Al3Ga2P3Sb2 (R3m)

Al3Ga2P3Sb2 was derived from Ga5As3Sb2 (R3m; itself made from GaAs by substitution) by replacing 60% of the Ga by Al in an ordered pattern, then replacing As by P.

How was it computed?
The geometry is from PBE (420 eV cutoff) under symmetry constraints. Single-point runs followed with the hybrid HSEsol. Values from the machine-learned potential SevenNet-l3i5 and r2SCAN follow a separate relaxation.

Computing times, on virtual CPUs of a shared Intel Xeon (Granite Rapids) server
Method | k-points | One run
PBE | 8×8×8 | 3.7 min on 1 CPU
r2SCAN | 8×8×8 | 4.5 min on 1 CPU
HSEsol | 4×4×4 | 7.2 min on 2 CPUs
SevenNet-l3i5 | n/a | under 1 s on 1 CPU
One run is the wall time to compute the 10-atom cell from scratch, at fixed geometry with those k-points, plus any analysis of its bands, orbitals and charges, which differs between methods.

The formation energy's elemental references include orthorhombic P.

Where are the atoms?
The crystal is trigonal (R3m). Its primitive cell in extended XYZ format, in Å:
10
Lattice="2.0441 1.1802 16.7967 -2.0441 1.1802 16.7967 0 -2.3604 16.7967" pbc="T T T"
Al 0 0 0.132
Al 0 0 29.973
Al 0 0 40.556
Ga 0 0 10.072
Ga 0 0 20.015
P 0 0 27.595
P 0 0 7.664
P 0 0 17.63
Sb 0 0 47.844
Sb 0 0 37.87

What does the calculation predict?
Band gap (eV): PBE gives 0.00, HSEsol gives 0.45, r2SCAN gives 0.27
Formation energy (eV/atom): PBE gives −0.316, SevenNet-l3i5 gives −0.331, r2SCAN gives −0.408
Volume per atom (Å³): PBE gives 24.31, SevenNet-l3i5 gives 24.08, r2SCAN gives 23.73
Bulk modulus (GPa): SevenNet-l3i5 gives 63

It has no band gap in PBE.

What is known of its stability?
At 0 K, SevenNet-l3i5 finds no imaginary vibration at the zone centre.